Relaxed structures: Hf2VS4Te2

Sheets with different numbers of (001) layers were taken from layered Hf2VS4Te2, stacked as in the bulk. Indices refer to the conventional cell of the ordered crystal (C2/m). Each sheet stands free in vacuum, and its atoms and in-plane lattice relaxed.

Hf2VS4Te2 (C2/m), spin-polarized, relaxed in rVV10:
{"group": "C2/m", "cell": {"a": 19.386, "b": 3.572, "c": 6.634, "beta": 96.44}, "sites": [["Hf", "4i", 0.1502, 0.5, 0.0035], ["S", "4i", 0.0387, 0.5, 0.782], ["S", "4i", 0.1107, 0, 0.2242], ["Te", "4i", 0.2131, 0, 0.7203], ["V", "2a", 0, 0, 0]]}

A sheet of Hf2VS4Te2 (C2/m), 1 layer, spin-polarized, relaxed in rVV10:
9
Lattice="9.8176 -0.0044 0 -0.6492 3.5153 0 0 0 16.6993" pbc="T T F"
Te 4.89 2.721 6.454
S 1.973 0.364 6.908
S 8.609 1.59 6.917
V 0 0 8.35
Hf 6.616 1.222 8.337
Hf 2.553 2.289 8.362
S 0.559 1.921 9.782
S 7.196 3.147 9.791
Te 4.278 0.79 10.245

A sheet of Hf2VS4Te2 (C2/m), 2 layers, spin-polarized, relaxed in rVV10:
18
Lattice="9.8317 -0.0007 0 -0.6489 3.5132 0 0 0 23.2925" pbc="T T F"
Te 4.879 2.718 6.433
S 1.925 0.356 6.869
S 8.6 1.588 6.912
Hf 6.606 1.22 8.323
Hf 2.517 2.281 8.315
V 9.158 3.508 8.353
S 0.547 1.918 9.781
S 7.186 3.144 9.785
Te 4.239 0.783 10.182
Te 5.685 2.867 13.111
S 2.737 0.506 13.507
S 9.376 1.732 13.511
V 0.765 0.141 14.939
Hf 7.407 1.368 14.977
Hf 3.318 2.429 14.97
S 1.324 2.061 16.38
S 7.998 3.294 16.424
Te 5.044 0.932 16.86
